Relaxed structures: Sc5In2N7

The Sc and In atoms of Sc5In2N7 were arranged in different patterns on the sites that they share. All patterns used one cell of 14 atoms with 7 of these sites, and the atoms and the lattice relaxed.

Sc5In2N7 (C2/m), C2/m order with 38% unlike pairs, relaxed in r2SCAN (VASP):
{"group": "C2/m", "cell": {"a": 10.628, "b": 3.232, "c": 9.682, "beta": 95.71}, "sites": [["In", "4i", 0.2134, 0.5, 0.854], ["N", "2d", 0, 0.5, 0.5], ["N", "4i", 0.0645, 0, 0.7814], ["N", "4i", 0.138, 0.5, 0.0722], ["N", "4i", 0.2135, 0, 0.3634], ["Sc", "2a", 0, 0, 0], ["Sc", "4i", 0.0714, 0.5, 0.2874], ["Sc", "4i", 0.1427, 0, 0.57]]}

Sc5In2N7 (C2/m), C2/m order with 38% unlike pairs, relaxed in PBEsol (VASP):
{"group": "C2/m", "cell": {"a": 10.549, "b": 3.213, "c": 9.623, "beta": 95.69}, "sites": [["In", "4i", 0.2132, 0.5, 0.8534], ["N", "2d", 0, 0.5, 0.5], ["N", "4i", 0.0634, 0, 0.7807], ["N", "4i", 0.1373, 0.5, 0.0723], ["N", "4i", 0.2135, 0, 0.3643], ["Sc", "2a", 0, 0, 0], ["Sc", "4i", 0.0715, 0.5, 0.2878], ["Sc", "4i", 0.1426, 0, 0.5698]]}

Sc5In2N7 (C2/m), C2/m order with 38% unlike pairs, relaxed in vdW-DF-cx (SIESTA):
{"group": "C2/m", "cell": {"a": 10.599, "b": 3.228, "c": 9.664, "beta": 95.64}, "sites": [["In", "4i", 0.213, 0.5, 0.8532], ["N", "2d", 0, 0.5, 0.5], ["N", "4i", 0.062, 0, 0.7798], ["N", "4i", 0.1358, 0.5, 0.0725], ["N", "4i", 0.2135, 0, 0.3652], ["Sc", "2a", 0, 0, 0], ["Sc", "4i", 0.0717, 0.5, 0.2883], ["Sc", "4i", 0.1425, 0, 0.5697]]}

Sc5In2N7 (C2/m), C2/m order with 48% unlike pairs, relaxed in r2SCAN (VASP):
{"group": "C2/m", "cell": {"a": 10.654, "b": 3.231, "c": 9.668, "beta": 95.95}, "sites": [["In", "4i", 0.0721, 0, 0.2843], ["N", "2c", 0, 0, 0.5], ["N", "4i", 0.0776, 0.5, 0.7892], ["N", "4i", 0.143, 0, 0.066], ["N", "4i", 0.221, 0.5, 0.3601], ["Sc", "2b", 0, 0.5, 0], ["Sc", "4i", 0.1427, 0.5, 0.5716], ["Sc", "4i", 0.2137, 0, 0.8577]]}

Sc5In2N7 (C2/m), C2/m order with 48% unlike pairs, relaxed in PBEsol (VASP):
{"group": "C2/m", "cell": {"a": 10.581, "b": 3.213, "c": 9.605, "beta": 95.97}, "sites": [["In", "4i", 0.0722, 0, 0.284], ["N", "2c", 0, 0, 0.5], ["N", "4i", 0.0787, 0.5, 0.7897], ["N", "4i", 0.143, 0, 0.0652], ["N", "4i", 0.2219, 0.5, 0.3605], ["Sc", "2b", 0, 0.5, 0], ["Sc", "4i", 0.1427, 0.5, 0.5716], ["Sc", "4i", 0.2137, 0, 0.8578]]}

Sc5In2N7 (C2/m), C2/m order with 48% unlike pairs, relaxed in vdW-DF-cx (SIESTA):
{"group": "C2/m", "cell": {"a": 10.631, "b": 3.228, "c": 9.645, "beta": 95.93}, "sites": [["In", "4i", 0.0724, 0, 0.2836], ["N", "2c", 0, 0, 0.5], ["N", "4i", 0.08, 0.5, 0.7904], ["N", "4i", 0.143, 0, 0.0644], ["N", "4i", 0.2232, 0.5, 0.3612], ["Sc", "2b", 0, 0.5, 0], ["Sc", "4i", 0.1427, 0.5, 0.5715], ["Sc", "4i", 0.2137, 0, 0.8578]]}

Sc5In2N7 (C2/m), C2/m order with 33% unlike pairs, relaxed in r2SCAN (VASP):
{"group": "C2/m", "cell": {"a": 10.675, "b": 3.224, "c": 9.68, "beta": 96.2}, "sites": [["In", "4i", 0.1431, 0.5, 0.575], ["N", "2c", 0, 0, 0.5], ["N", "4i", 0.0688, 0.5, 0.7928], ["N", "4i", 0.1442, 0, 0.0713], ["N", "4i", 0.2108, 0.5, 0.3501], ["Sc", "2b", 0, 0.5, 0], ["Sc", "4i", 0.0723, 0, 0.2837], ["Sc", "4i", 0.2136, 0, 0.8597]]}

Sc5In2N7 (C2/m), C2/m order with 33% unlike pairs, relaxed in PBEsol (VASP):
{"group": "C2/m", "cell": {"a": 10.602, "b": 3.203, "c": 9.625, "beta": 96.28}, "sites": [["In", "4i", 0.1433, 0.5, 0.5756], ["N", "2c", 0, 0, 0.5], ["N", "4i", 0.0685, 0.5, 0.7938], ["N", "4i", 0.1444, 0, 0.0713], ["N", "4i", 0.2102, 0.5, 0.3489], ["Sc", "2b", 0, 0.5, 0], ["Sc", "4i", 0.0724, 0, 0.2832], ["Sc", "4i", 0.2135, 0, 0.8601]]}

Sc5In2N7 (C2/m), C2/m order with 33% unlike pairs, relaxed in vdW-DF-cx (SIESTA):
{"group": "C2/m", "cell": {"a": 10.651, "b": 3.22, "c": 9.666, "beta": 96.21}, "sites": [["In", "4i", 0.1438, 0.5, 0.5761], ["N", "2c", 0, 0, 0.5], ["N", "4i", 0.0687, 0.5, 0.7949], ["N", "4i", 0.1443, 0, 0.0712], ["N", "4i", 0.2087, 0.5, 0.3471], ["Sc", "2b", 0, 0.5, 0], ["Sc", "4i", 0.0717, 0, 0.2826], ["Sc", "4i", 0.2138, 0, 0.8606]]}
